Relaxed structures: RuCoAl4

Films of RuCoAl4 with (11-20) faces were cut to different thicknesses. Each has the bulk's composition, and bare surfaces. Indices refer to the conventional cell of the ordered crystal (R-3m). On the cubic axes of the simpler crystal in which Co and Ru aren't told apart, (11-20) is of the type {110}. The in-plane lattice was held at the bulk's, and all atoms relaxed.

The (11-20) surface of RuCoAl4 (R-3m), 4.1 Å film, relaxed in PBE (GPAW):
12
Lattice="7.0743 -0.0042 0 -2.348 6.6636 0 0 0 15.0355" pbc="T T F"
Ru 3.537 -0.002 6.364
Al 5.889 0.953 6.477
Al -1.162 5.706 6.477
Al 3.661 2.501 6.79
Co -1.174 3.332 6.786
Al 1.065 4.158 6.79
Co 0 0 8.25
Al 2.239 0.826 8.245
Al 2.487 5.833 8.245
Al 0.012 2.375 8.559
Al 4.715 4.285 8.559
Ru 2.363 3.33 8.671

The (11-20) surface of RuCoAl4 (R-3m), 6.1 Å film, relaxed in PBE (GPAW):
18
Lattice="7.0743 -0.0042 0 -2.348 6.6636 0 0 0 17.0709" pbc="T T F"
Ru 3.537 -0.002 6.38
Co -1.174 3.332 6.525
Al 3.638 2.468 6.617
Al 1.088 4.191 6.617
Al 5.871 0.877 6.672
Al -1.145 5.782 6.672
Co 0 0 8.535
Al 2.426 0.753 8.535
Al -0.06 2.51 8.535
Ru 2.363 3.33 8.535
Al 4.787 4.15 8.535
Al 2.301 5.906 8.535
Al 5.871 0.877 10.399
Al -1.145 5.782 10.399
Al 3.638 2.468 10.454
Co -1.174 3.332 10.546
Al 1.088 4.191 10.454
Ru 3.537 -0.002 10.691

The (11-20) surface of RuCoAl4 (R-3m), 8.1 Å film, relaxed in PBE (GPAW):
24
Lattice="7.0743 -0.0042 0 -2.348 6.6636 0 0 0 19.1064" pbc="T T F"
Ru 3.537 -0.002 6.319
Al 5.887 0.901 6.624
Al 3.648 2.477 6.622
Co -1.174 3.332 6.59
Al 1.078 4.182 6.622
Al -1.161 5.758 6.624
Al 2.381 0.775 8.422
Al 2.345 5.885 8.422
Co 0 0 8.48
Ru 2.363 3.33 8.535
Al -0.049 2.504 8.581
Al 4.776 4.155 8.581
Al 5.95 0.824 10.525
Al -1.223 5.836 10.525
Ru 3.537 -0.002 10.571
Co -1.174 3.332 10.626
Al 3.519 2.553 10.684
Al 1.207 4.107 10.684
Co 0 0 12.516
Al 2.252 0.85 12.484
Al 0.013 2.427 12.482
Al 4.713 4.233 12.482
Al 2.474 5.809 12.484
Ru 2.363 3.33 12.788
